Relaxed structures: CuWO3F2

In CuWO3F2, one Cu atom in 4 was replaced by Fe, Ni or Ag. All runs used one cell of 28 atoms, in which the atoms and the lattice relaxed.

CuWO3F2 (P21/m), spin-polarized, relaxed in PBEsol:
{"group": "P2_1/m", "cell": {"a": 3.704, "b": 9.663, "c": 5.203, "beta": 105.7}, "sites": [["Cu", "2a", 0, 0, 0], ["F", "4f", 0.3326, 0.1115, 0.8504], ["O", "2e", 0.2668, 0.75, 0.3944], ["O", "4f", 0.1174, 0.1099, 0.3024], ["W", "2e", 0.2045, 0.25, 0.5266]]}

CuWO3F2 (P21/m), spin-polarized, relaxed in r2SCAN+rVV10:
{"group": "P2_1/m", "cell": {"a": 3.679, "b": 9.514, "c": 5.2, "beta": 106.47}, "sites": [["Cu", "2a", 0, 0, 0], ["F", "4f", 0.3509, 0.1104, 0.862], ["O", "2e", 0.248, 0.75, 0.3788], ["O", "4f", 0.1281, 0.1078, 0.3118], ["W", "2e", 0.2197, 0.25, 0.5349]]}

Fe substituting for Cu in CuWO3F2 (P21/m), 1 in 4, spin-polarized, relaxed in r2SCAN:
28
Lattice="-2.1352 -0.0644 -4.9066 5.1842 0.145 -5.1154 -0.2688 -9.6899 0.0036" pbc="T T T"
O 2.758 -1.098 -8.591
O 3.082 -3.777 -8.381
O 3.076 -7.424 -7.892
W 1.208 -7.248 -7.625
W 3.042 -2.322 -7.378
O 1.257 -2.58 -6.751
O 1.018 -8.62 -6.553
O 1.286 -5.924 -6.478
F 3.024 -0.893 -5.868
F -0.803 -3.818 -5.706
F 3.496 -3.548 -5.698
F -0.614 -1.177 -5.596
Cu 1.39 -4.805 -5.009
Cu 1.525 0.04 -5.011
F 3.395 -8.432 -4.422
F -0.716 -6.061 -4.32
F 3.583 -5.792 -4.312
F -0.243 -8.717 -4.151
O 1.494 -3.686 -3.54
O 1.763 -0.989 -3.465
O 1.523 -7.029 -3.267
W -0.262 -7.287 -2.64
W 1.572 -2.362 -2.393
O -0.296 -2.186 -2.127
O -0.302 -5.833 -1.637
O 0.022 -8.511 -1.428
Fe -0.134 -4.845 0.002
Cu 0 0 0

Fe substituting for Cu in CuWO3F2 (P21/m), 1 in 4, spin-polarized, relaxed in PBEsol:
28
Lattice="-2.1452 -0.0714 -4.8955 5.2056 0.1451 -5.1024 -0.2785 -9.7269 -0.0059" pbc="T T T"
O 2.776 -1.082 -8.572
O 3.072 -3.768 -8.42
O 3.092 -7.425 -7.85
W 1.219 -7.279 -7.6
W 3.043 -2.33 -7.371
O 1.247 -2.602 -6.784
O 1.042 -8.669 -6.537
O 1.294 -5.964 -6.426
F 3.032 -0.939 -5.847
F -0.811 -3.855 -5.732
F 3.487 -3.594 -5.732
F -0.633 -1.218 -5.608
Cu 1.391 -4.827 -5.002
Cu 1.53 0.037 -4.999
F 3.415 -8.435 -4.396
F -0.705 -6.059 -4.272
F 3.593 -5.799 -4.272
F -0.25 -8.714 -4.157
O 1.488 -3.689 -3.578
O 1.74 -0.984 -3.467
O 1.535 -7.051 -3.22
W -0.261 -7.323 -2.633
W 1.563 -2.374 -2.404
O -0.31 -2.228 -2.154
O -0.29 -5.885 -1.584
O 0.006 -8.571 -1.432
Fe -0.139 -4.863 -0.003
Cu 0 0 0

Fe substituting for Cu in CuWO3F2 (P21/m), 1 in 4, spin-polarized, relaxed in r2SCAN+rVV10:
28
Lattice="-2.1205 -0.0592 -4.8735 5.1749 0.1389 -5.0925 -0.2553 -9.605 0.0078" pbc="T T T"
O 2.746 -1.116 -8.562
O 3.104 -3.79 -8.295
O 3.074 -7.38 -7.844
W 1.208 -7.185 -7.595
W 3.055 -2.311 -7.327
O 1.285 -2.568 -6.672
O 0.993 -8.548 -6.517
O 1.291 -5.85 -6.462
F 3.041 -0.847 -5.858
F -0.775 -3.769 -5.633
F 3.517 -3.476 -5.621
F -0.58 -1.159 -5.541
Cu 1.4 -4.763 -4.979
Cu 1.527 0.04 -4.983
F 3.379 -8.366 -4.418
F -0.718 -6.049 -4.337
F 3.574 -5.756 -4.326
F -0.242 -8.678 -4.1
O 1.508 -3.675 -3.496
O 1.806 -0.977 -3.441
O 1.515 -6.957 -3.286
W -0.256 -7.214 -2.631
W 1.591 -2.34 -2.364
O -0.275 -2.145 -2.115
O -0.305 -5.735 -1.664
O 0.053 -8.409 -1.397
Fe -0.128 -4.803 0.004
Cu 0 0 0

Ni substituting for Cu in CuWO3F2 (P21/m), 1 in 4, spin-polarized, relaxed in r2SCAN:
28
Lattice="-2.1954 -0.0471 -4.9613 5.1251 0.0524 -5.0818 -0.1261 -9.6183 -0.0292" pbc="T T T"
O 2.928 -3.741 -8.483
O 2.848 -1.049 -8.501
O 3.152 -7.251 -8.128
W 1.315 -7.215 -7.7
W 2.937 -2.393 -7.381
O 1.117 -2.496 -6.855
O 1.272 -8.591 -6.616
O 1.354 -5.888 -6.545
F -0.749 -3.782 -5.74
F 3.096 -3.796 -5.746
F -0.712 -1.123 -5.669
F 2.938 -1.051 -5.747
Cu 1.402 -4.806 -5.036
Cu 1.465 0.003 -5.022
F 3.515 -8.49 -4.404
F -0.134 -8.561 -4.325
F -0.293 -5.817 -4.327
F 3.553 -5.831 -4.332
O 1.45 -3.725 -3.527
O 1.531 -1.022 -3.457
O 1.687 -7.117 -3.217
W -0.133 -7.22 -2.691
W 1.489 -2.398 -2.372
O -0.348 -2.362 -1.944
O -0.045 -8.564 -1.572
O -0.125 -5.872 -1.589
Ni -0.063 -4.809 -0.015
Cu 0 0 0

Ni substituting for Cu in CuWO3F2 (P21/m), 1 in 4, spin-polarized, relaxed in PBEsol:
28
Lattice="-2.15 -0.09 -4.8947 5.1714 0.1227 -5.0811 -0.2743 -9.6533 -0.045" pbc="T T T"
O 2.795 -1.066 -8.505
O 3.002 -3.753 -8.44
O 3.072 -7.33 -7.972
W 1.228 -7.222 -7.645
W 2.991 -2.382 -7.353
O 1.192 -2.601 -6.756
O 1.087 -8.604 -6.566
O 1.294 -5.898 -6.476
F 2.982 -0.979 -5.786
F -0.751 -3.866 -5.697
F 3.334 -3.678 -5.724
F -0.661 -1.21 -5.59
Cu 1.374 -4.81 -5.01
Cu 1.511 0.016 -4.988
F 3.408 -8.411 -4.431
F -0.587 -5.942 -4.297
F 3.498 -5.754 -4.324
F -0.235 -8.642 -4.235
O 1.453 -3.722 -3.545
O 1.66 -1.017 -3.455
O 1.555 -7.019 -3.265
W -0.244 -7.238 -2.668
W 1.519 -2.398 -2.376
O -0.325 -2.291 -2.049
O -0.255 -5.867 -1.581
O -0.048 -8.554 -1.515
Ni -0.137 -4.827 -0.022
Cu 0 0 0

Ni substituting for Cu in CuWO3F2 (P21/m), 1 in 4, spin-polarized, relaxed in r2SCAN+rVV10:
28
Lattice="-2.156 -0.0527 -4.9168 5.1356 0.0713 -5.0817 -0.1586 -9.5329 -0.0253" pbc="T T T"
O 2.856 -1.022 -8.459
O 2.989 -3.716 -8.422
O 3.127 -7.216 -8.097
W 1.298 -7.148 -7.676
W 2.987 -2.359 -7.334
O 1.182 -2.502 -6.767
O 1.219 -8.529 -6.602
O 1.36 -5.822 -6.517
F -0.692 -3.765 -5.681
F 3.194 -3.714 -5.698
F 2.988 -1.008 -5.718
F -0.638 -1.131 -5.586
Cu 1.41 -4.757 -5.012
Cu 1.49 0.009 -4.999
F 3.459 -8.383 -4.438
F -0.167 -8.507 -4.305
F -0.373 -5.8 -4.325
F 3.513 -5.75 -4.343
O 1.461 -3.692 -3.507
O 1.602 -0.985 -3.422
O 1.639 -7.012 -3.257
W -0.166 -7.155 -2.69
W 1.523 -2.367 -2.348
O -0.306 -2.299 -1.926
O -0.035 -8.492 -1.564
O -0.168 -5.798 -1.601
Ni -0.079 -4.766 -0.013
Cu 0 0 0

Ag substituting for Cu in CuWO3F2 (P21/m), 1 in 4, spin-polarized, relaxed in r2SCAN:
28
Lattice="-2.2458 -0.0295 -5.0403 5.1311 0.0218 -5.109 -0.0663 -9.6826 -0.026" pbc="T T T"
O 3.05 -1.081 -8.61
O 2.909 -3.79 -8.444
O 3.177 -7.208 -8.328
W 1.359 -7.273 -7.757
W 2.937 -2.369 -7.426
O 1.064 -2.269 -7.147
O 1.37 -5.875 -6.698
O 1.504 -8.567 -6.582
F -0.784 -0.997 -5.887
F -0.57 -3.693 -5.788
F 2.799 -3.689 -5.777
F 2.93 -1.061 -5.796
Cu 1.41 -4.845 -5.088
Cu 1.443 -0.004 -5.075
F -0.111 -8.629 -4.38
F 0.02 -6.002 -4.398
F 3.389 -5.998 -4.388
F 3.603 -8.694 -4.289
O 1.315 -1.123 -3.593
O 1.449 -3.815 -3.478
O 1.755 -7.421 -3.028
W -0.118 -7.321 -2.749
W 1.46 -2.417 -2.419
O -0.358 -2.482 -1.848
O -0.09 -5.9 -1.731
O -0.231 -8.609 -1.565
Ag -0.033 -4.841 -0.013
Cu 0 0 0

Ag substituting for Cu in CuWO3F2 (P21/m), 1 in 4, spin-polarized, relaxed in PBEsol:
28
Lattice="-2.2724 -0.0313 -5.0421 5.1311 0.0213 -5.0837 -0.0679 -9.7315 -0.0287" pbc="T T T"
O 2.996 -1.089 -8.614
O 2.873 -3.803 -8.454
O 3.185 -7.256 -8.257
W 1.359 -7.311 -7.725
W 2.891 -2.383 -7.425
O 1.016 -2.297 -7.164
O 1.369 -5.914 -6.651
O 1.481 -8.615 -6.549
F -0.832 -1.026 -5.899
F -0.626 -3.712 -5.819
F 2.773 -3.702 -5.786
F 2.896 -1.07 -5.806
Cu 1.395 -4.871 -5.077
Cu 1.429 -0.005 -5.063
F 0.018 -6.039 -4.369
F -0.105 -8.672 -4.349
F 3.623 -8.716 -4.255
F 3.417 -6.029 -4.335
O 1.309 -1.127 -3.606
O 1.421 -3.827 -3.504
O 1.775 -7.444 -2.991
W -0.1 -7.358 -2.73
W 1.432 -2.431 -2.429
O -0.395 -2.485 -1.898
O -0.082 -5.938 -1.701
O -0.205 -8.653 -1.54
Ag -0.034 -4.866 -0.014
Cu 0 0 0

Ag substituting for Cu in CuWO3F2 (P21/m), 1 in 4, spin-polarized, relaxed in r2SCAN+rVV10:
28
Lattice="-2.2215 -0.0278 -4.996 5.1324 0.0289 -5.0894 -0.0738 -9.5817 -0.0195" pbc="T T T"
O 3.106 -1.084 -8.566
O 3.164 -7.108 -8.321
O 2.945 -3.795 -8.347
W 1.356 -7.176 -7.719
W 2.977 -2.351 -7.361
O 1.106 -2.229 -7.09
O 1.365 -5.752 -6.695
O 1.53 -8.44 -6.517
F -0.736 -0.946 -5.858
F 2.969 -1.029 -5.753
F -0.512 -3.623 -5.682
F 2.827 -3.625 -5.69
Cu 1.419 -4.79 -5.052
Cu 1.455 0.001 -5.043
F -0.132 -8.551 -4.352
F 0.01 -5.956 -4.415
F 3.349 -5.958 -4.423
F 3.573 -8.635 -4.247
O 1.307 -1.141 -3.588
O 1.472 -3.828 -3.41
O 1.731 -7.352 -3.015
W -0.14 -7.23 -2.743
W 1.481 -2.405 -2.385
O -0.108 -5.786 -1.758
O -0.327 -2.473 -1.784
O -0.269 -8.497 -1.539
Ag -0.037 -4.791 -0.01
Cu 0 0 0
